Computed properties of AuTeH (P-1)

The starting structure is a calculated one from the Open Quantum Materials Database.

How was it computed?
We optimised the atoms and lattice with plane-wave r2SCAN+D3(BJ) in our DFT code, keeping the symmetry. For comparison we relaxed it with the hybrid HSE06+D3(BJ) (our DFT code) and rVV10 (our DFT code).

Computing times, on virtual CPUs of a shared AMD EPYC server
Method | k-points | One run
r2SCAN+D3(BJ) (our DFT code) | 10×7×7 | 2.1 min on 1 CPU
rVV10 (our DFT code) | 10×7×7 | 74 s on 1 CPU
SCAN+rVV10 (VASP) | 10×7×7 | not given
SCAN (VASP) | 10×7×7 | not given
HISS (our DFT code) | 5×4×4 | 60 s on 2 CPUs
HSE06+D3(BJ) (our DFT code) | 10×7×7 | 66 s on 8 CPUs
RPA@r2SCAN (VASP) | n/a | not given
One run is the wall time to compute the 6-atom cell from scratch, at fixed geometry with those k-points, plus any analysis of its bands, orbitals and charges, which differs between methods. The RPA's time for a cell covers about twenty starts of its program, on the primitive cell and several k-meshes, which count as one run.

HSE06+D3(BJ) (our DFT code): In tests on layered crystals, this functional made a layer's own lattice about 1% too small, and put the layers about 3% too close. HSE06+D3(BJ) tends to make a metal's bands too wide and its moments too large, so a GGA is often nearer to measurement. The density of states is a broadened average over interpolated bands, and can be 20% or more from the value at the Fermi level itself.

What does the calculation predict?
Property | Method and value
Formation energy (eV/atom) | r2SCAN+D3(BJ) gives 0.008, HSE06+D3(BJ) gives 0.078, rVV10 gives 0.016
Volume per atom (Å³) | r2SCAN+D3(BJ) gives 24.02, HSE06+D3(BJ) gives 22.35, rVV10 gives 25.05
Bulk modulus (GPa) | rVV10 gives 21
Density of states at E_F (states/eV per atom) | r2SCAN+D3(BJ) gives 0.10, HSE06+D3(BJ) gives 0.09, rVV10 gives 0.13
Shear modulus (GPa) | rVV10 gives 8
Debye temperature from elasticity (K) | rVV10 gives 117

It has no band gap in r2SCAN+D3(BJ). It has none in HSE06+D3(BJ) either. Local-orbital LDA in the program SIESTA has no result, as its relaxation didn't settle in 14 steps.

What is known of its stability?
At 0 K, r2SCAN+D3(BJ) finds no imaginary vibration at the zone centre. The RPA's numerical error is about 5 meV per atom in a crystal with a clear gap and 15 in one without, or at times three times that, so it doesn't resolve smaller differences. In RPA@r2SCAN (VASP), at the r2SCAN+D3(BJ) geometry, this crystal's formation energy from the elements is 0.040 eV/atom.

Where are the atoms?
Triclinic, P-1 (No. 2), with a = 4.037 Å, b = 6.471 Å, c = 6.561 Å, α = 118.3°, β = 101.3°, γ = 95.8°
H 2i (0.045, 0.057, 0.558)
Te 2i (0.626, 0.296, 0.252)
Au 1a (0, 0, 0), 1e (1/2, 1/2, 0)